Zn4Hg2S5Se (P3m1)

This crystal was built from Cd4Hg2S5Se (P3m1; itself made from CdS by substitution) by replacing Cd by Zn.

VASP relaxed the cell in r2SCAN, with PBE PAW potentials (S, Zn, Se, Hg), a 500 eV cutoff, Gaussian smearing of 0.1 eV. That geometry also served for the hybrid HSEsol (VASP). A copy was also relaxed with PBEsol (VASP).

Computing times, on virtual CPUs of a shared Intel Xeon server
Method | k-points | One run
r2SCAN (VASP) | 8×8×2 | 2.3 min on 8 CPUs
PBEsol (VASP) | 8×8×2 | 2.2 min on 2 CPUs
HSEsol (VASP) | 5×5×1 | 4.2 min on 12 CPUs
One run is the wall time to compute the 12-atom cell from scratch, at fixed geometry with those k-points, plus any analysis of its bands, orbitals and charges, which differs between methods.

Spin-orbit coupling is left out of the properties listed below, though the crystal holds Hg. The formation energy's elemental references include the S8 molecule.

Property | r2SCAN | HSEsol | PBEsol
Band gap (eV) | 0.37 | 0.78 | 0.00
Formation energy (eV/atom) | −0.673 | n/a | −0.553
Volume per atom (Å³) | 22.09 | n/a | 21.69
Harmonic-mean electron mass (m_e) | 0.101 | n/a | n/a
Harmonic-mean hole mass (m_e) | 0.25 | n/a | n/a

In r2SCAN the gap is direct; the valence edge is mainly Se p.

At 0 K, the machine-learned potential PET-OMat-S finds a vibration that is very soft or unstable.

The crystal is trigonal (P3m1). Its primitive cell in extended XYZ format, in Å:
12
Lattice="3.931 0 0 -1.9655 3.4044 0 0 0 19.805" pbc="T T T"
S 0 0 5.989
S 1.966 1.135 2.93
S 0 0 12.131
S 1.966 1.135 9.06
S 1.966 1.135 15.179
Se 0 0 18.91
Zn 0 0 3.654
Zn 0 0 9.8
Zn 1.966 1.135 6.73
Zn 1.966 1.135 12.86
Hg 1.966 1.135 0.421
Hg 0 0 16.295

Zn has 4 S at 2.32 to 2.39 Å.